Relaxed structures: Ti6PdAu

In Ti6PdAu, every Au atom was replaced by Cu or Ag. Each began in the structure of Ti6PdAu, and the atoms and the lattice relaxed within its symmetry.

Ti6PdAu (Pm-3), relaxed in optPBE-vdW (VASP):
{"group": "Pm-3", "cell": {"a": 5.092}, "sites": [["Au", "1b", 0.5, 0.5, 0.5], ["Pd", "1a", 0, 0, 0], ["Ti", "6f", 0, 0.5, 0.2483]]}

Ti6PdAu (Pm-3), relaxed in LDA (ABINIT):
{"group": "Pm-3", "cell": {"a": 4.966}, "sites": [["Au", "1b", 0.5, 0.5, 0.5], ["Pd", "1a", 0, 0, 0], ["Ti", "6f", 0, 0.5, 0.2479]]}

Ti6PdAu (Pm-3), relaxed in MS2 (VASP):
{"group": "Pm-3", "cell": {"a": 5.043}, "sites": [["Au", "1b", 0.5, 0.5, 0.5], ["Pd", "1a", 0, 0, 0], ["Ti", "6f", 0, 0.5, 0.2479]]}

Ti6PdCu (Pm-3), relaxed in PBEsol (Quantum ESPRESSO):
{"group": "Pm-3", "cell": {"a": 4.961}, "sites": [["Cu", "1b", 0.5, 0.5, 0.5], ["Pd", "1a", 0, 0, 0], ["Ti", "6f", 0, 0.5, 0.2526]]}

Ti6PdCu (Pm-3), relaxed in optPBE-vdW (VASP):
{"group": "Pm-3", "cell": {"a": 5.037}, "sites": [["Cu", "1b", 0.5, 0.5, 0.5], ["Pd", "1a", 0, 0, 0], ["Ti", "6f", 0, 0.5, 0.2521]]}

Ti6PdAg (Pm-3), relaxed in PBEsol (Quantum ESPRESSO):
{"group": "Pm-3", "cell": {"a": 5.03}, "sites": [["Ag", "1b", 0.5, 0.5, 0.5], ["Pd", "1a", 0, 0, 0], ["Ti", "6f", 0, 0.5, 0.2466]]}

Ti6PdAg (Pm-3), relaxed in optPBE-vdW (VASP):
{"group": "Pm-3", "cell": {"a": 5.105}, "sites": [["Ag", "1b", 0.5, 0.5, 0.5], ["Pd", "1a", 0, 0, 0], ["Ti", "6f", 0, 0.5, 0.2467]]}

Ti6PdAg (Pm-3), relaxed in LDA (ABINIT):
{"group": "Pm-3", "cell": {"a": 4.975}, "sites": [["Ag", "1b", 0.5, 0.5, 0.5], ["Pd", "1a", 0, 0, 0], ["Ti", "6f", 0, 0.5, 0.2465]]}

Ti6PdAg (Pm-3), relaxed in MS2 (VASP):
{"group": "Pm-3", "cell": {"a": 5.061}, "sites": [["Ag", "1b", 0.5, 0.5, 0.5], ["Pd", "1a", 0, 0, 0], ["Ti", "6f", 0, 0.5, 0.2455]]}
